In5AlP6 (C2/m)

This crystal was modelled from In5GaP6 (C2/m; itself made from InP by substitution) by replacing Ga by Al.

We optimised the atoms and lattice with plane-wave PBEsol in VASP, keeping the symmetry. For comparison we relaxed it with the machine-learned potential PET-MAD-S 1.6, r2SCAN (VASP) and GAM (VASP).

Computing times, on virtual CPUs of a shared AMD EPYC server
Method | k-points | One run
PBEsol (VASP) | 8×5×8 | 3.5 min on 8 CPUs
GAM (VASP) | 8×5×8 | 3.1 min on 16 CPUs
r2SCAN (VASP) | 8×5×8 | 3.1 min on 16 CPUs
PET-MAD-S 1.6 | n/a | under 1 s on 1 CPU
One run is the wall time to compute the 12-atom cell from scratch, at fixed geometry with those k-points, plus any analysis of its bands, orbitals and charges, which differs between methods.

A machine-learned potential finds that this structure, once disturbed, distorts and gains at least 93 meV per atom. The formation energy's elemental references include orthorhombic P. GAM is a nonseparable gradient functional of the Minnesota family, made for molecules, including those with transition metals. The density of states is a broadened average over interpolated bands, and can be 20% or more from the value at the Fermi level itself. A review of the runs doubts the volume per atom and density of states from GAM (VASP) and r2SCAN (VASP), as this method may have relaxed the cell to another structure than the given one.

The crystal is monoclinic (C2/m). Its primitive cell in fractional coordinates:
a, b, c = 3.798, 6.609, 10.111 Å; α, β, γ = 108.99°, 100.83°, 90°
P 0.076 0.7278 0.152
P 0.7523 0.7572 0.5046
P 0.4208 0.7353 0.8415
P 0.5792 0.2647 0.1585
P 0.2477 0.2428 0.4954
P 0.924 0.2722 0.848
Al 0.5 0.5 0
In 0 0 0
In 0.6621 0.9918 0.3241
In 0.3379 0.0082 0.6759
In 0.168 0.5039 0.3361
In 0.832 0.4961 0.6639

Method | Formation energy (eV/atom) | Volume per atom (Å³) | Bulk modulus (GPa) | Density of states within 0.4 eV of E_F (states/eV per atom)
PBEsol | −0.066 | 19.60 | n/a | 0.44
PET-MAD-S 1.6 | −0.135 | 19.92 | 74 | n/a
r2SCAN | n/a | 20.57 | n/a | 0.30
GAM | 0.370 | 21.52 | n/a | 0.30

It has no band gap in PBEsol, and the states at the Fermi level are mainly P p. The tight-binding model GFN1-xTB has no result, as it failed a test of convergence.

At 0 K, PET-MAD-S 1.6 finds no imaginary vibration in a supercell of 48 atoms.